Cs4Mg2SnSi (Amm2)

This crystal was modelled from Cs2MgPb (Cmcm) by replacing Pb by Si, then replacing 50% of the Si by Sn in an ordered pattern.

VASP relaxed the cell in HSE06, with PBE PAW potentials (Mg, Si, Sn_d, Cs_sv), a 450 eV cutoff, Gaussian smearing of 0.02 eV, 25% exact exchange screened at 0.2 1/Å, and energies, forces and stresses corrected to twice the k-points along each axis by r2SCAN's change. A copy was also relaxed with r2SCAN (VASP) and the machine-learned potential PET-OMat-S.

Computing times, on virtual CPUs of a shared Intel Xeon server
Method | k-points | One run
HSE06 (VASP) | 2×2×2 | not given
r2SCAN (VASP) | 4×4×4 | not given
SCAN (GPAW) | 4×4×4 | 7.9 min on 4 CPUs
B1WC (VASP) | 3×3×3 | not given
PET-OMat-S | n/a | under 1 s on 1 CPU
One run is the wall time to compute the 8-atom cell from scratch, at fixed geometry with those k-points, plus any analysis of its bands, orbitals and charges, which differs between methods. Semilocal runs correct the energies, forces and stresses of HSE06 (VASP) and B1WC (VASP) for a coarse k-mesh, and a single run's time leaves them out.

The HSE06 k-mesh is coarse, which can put its gap about 0.1 eV off.

data_Cs4Mg2SnSi
_symmetry_space_group_name_H-M 'Amm2'
_symmetry_Int_Tables_number 38
_cell_length_a 6.853
_cell_length_b 11.987
_cell_length_c 8.854
_cell_angle_alpha 90
_cell_angle_beta 90
_cell_angle_gamma 90
loop_
_atom_site_label
_atom_site_fract_x
_atom_site_fract_y
_atom_site_fract_z
Mg1 0.2378 0 0.9891
Cs1 0.5 0.3347 0.1441
Cs2 0 0.1699 0.3692
Sn1 0.5 0 0.2311
Si1 0 0 0.7643

Method | Band gap (eV) | Formation energy (eV/atom) | Volume per atom (Å³) | Bulk modulus (GPa)
HSE06 | 0.70 | −0.052 | 45.46 | 12
r2SCAN | 0.55 | −0.131 | 45.24 | 12
PET-OMat-S | n/a | −0.049 | 45.85 | 11

In HSE06 the gap is direct; the valence edge is mainly Sn p and Si p. Local-orbital vdW-DF in the program SIESTA disagrees on the band gap, giving 0.23 eV. PBEsol+D3 in the program GPAW disagrees on the band gap, giving 0.29 eV.

At 0 K, PBEsol in the program VASP finds no imaginary vibration at the zone centre.